Relaxed structures: BaAg2SnSe4

The Sn and Ag atoms of BaAg2SnSe4 were arranged in different patterns on the sites that they share. All patterns used one cell of 16 atoms with 6 of these sites, and the atoms and the lattice relaxed.

BaAg2SnSe4 (I-42m), relaxed in r2SCAN (VASP):
{"group": "I-42m", "cell": {"a": 7.292, "c": 8.529}, "sites": [["Ag", "4d", 0, 0.5, 0.25], ["Ba", "2a", 0, 0, 0], ["Se", "8i", 0.2016, 0.2016, 0.6704], ["Sn", "2b", 0, 0, 0.5]]}

BaAg2SnSe4 (I-42m), relaxed in PBEsol (VASP):
{"group": "I-42m", "cell": {"a": 7.201, "c": 8.373}, "sites": [["Ag", "4d", 0, 0.5, 0.25], ["Ba", "2a", 0, 0, 0], ["Se", "8i", 0.2042, 0.2042, 0.6751], ["Sn", "2b", 0, 0, 0.5]]}

BaAg2SnSe4 (I-4), relaxed in r2SCAN (VASP):
{"group": "I-4", "cell": {"a": 7.206, "c": 8.668}, "sites": [["Ag", "2b", 0, 0, 0.5], ["Ag", "2d", 0, 0.5, 0.75], ["Ba", "2a", 0, 0, 0], ["Se", "8g", 0.2062, 0.782, 0.3339], ["Sn", "2c", 0, 0.5, 0.25]]}

BaAg2SnSe4 (I-4), relaxed in PBEsol (VASP):
{"group": "I-4", "cell": {"a": 7.178, "c": 8.23}, "sites": [["Ag", "2b", 0, 0, 0.5], ["Ag", "2d", 0, 0.5, 0.75], ["Ba", "2a", 0, 0, 0], ["Se", "8g", 0.2106, 0.7888, 0.3295], ["Sn", "2c", 0, 0.5, 0.25]]}

BaAg2SnSe4 (P2), relaxed in r2SCAN (VASP):
{"group": "P2", "cell": {"a": 7.305, "b": 8.191, "c": 7.35, "beta": 91.22}, "sites": [["Ag", "1b", 0, 0.1795, 0.5], ["Ag", "1b", 0, 0.8225, 0.5], ["Ag", "1c", 0.5, 0.6723, 0], ["Ag", "1d", 0.5, 0.9963, 0.5], ["Ba", "1a", 0, 0.9961, 0], ["Ba", "1d", 0.5, 0.5171, 0.5], ["Se", "2e", 0.1891, 0.3223, 0.2212], ["Se", "2e", 0.2107, 0.6722, 0.8045], ["Se", "2e", 0.2756, 0.8262, 0.2986], ["Se", "2e", 0.317, 0.1795, 0.7316], ["Sn", "1a", 0, 0.501, 0], ["Sn", "1c", 0.5, 0.3149, 0]]}

BaAg2SnSe4 (P2), relaxed in PBEsol (VASP):
{"group": "P2", "cell": {"a": 7.22, "b": 7.979, "c": 7.235, "beta": 91.86}, "sites": [["Ag", "1b", 0, 0.3114, 0.5], ["Ag", "1c", 0.5, 0.1904, 0], ["Ag", "1c", 0.5, 0.8127, 0], ["Ag", "1d", 0.5, 0.0039, 0.5], ["Ba", "1a", 0, 0.0023, 0], ["Ba", "1d", 0.5, 0.4916, 0.5], ["Se", "2e", 0.2046, 0.3184, 0.7904], ["Se", "2e", 0.2249, 0.6832, 0.1902], ["Se", "2e", 0.275, 0.8244, 0.6913], ["Se", "2e", 0.2944, 0.1829, 0.2789], ["Sn", "1a", 0, 0.4946, 0], ["Sn", "1b", 0, 0.6752, 0.5]]}

BaAg2SnSe4 (P-42c), unstable to distortion according to a learned potential, relaxed in r2SCAN (VASP):
{"group": "P-42c", "cell": {"a": 7.192, "c": 8.71}, "sites": [["Ag", "2b", 0, 0.5, 0.75], ["Ag", "2f", 0.5, 0.5, 0], ["Ba", "2d", 0, 0.5, 0.25], ["Se", "8n", 0.2078, 0.2831, 0.5828], ["Sn", "2e", 0, 0, 0]]}

BaAg2SnSe4 (P-42c), unstable to distortion according to a learned potential, relaxed in PBEsol (VASP):
{"group": "P-42c", "cell": {"a": 7.168, "c": 8.268}, "sites": [["Ag", "2b", 0, 0.5, 0.75], ["Ag", "2f", 0.5, 0.5, 0], ["Ba", "2d", 0, 0.5, 0.25], ["Se", "8n", 0.2116, 0.2891, 0.5795], ["Sn", "2e", 0, 0, 0]]}
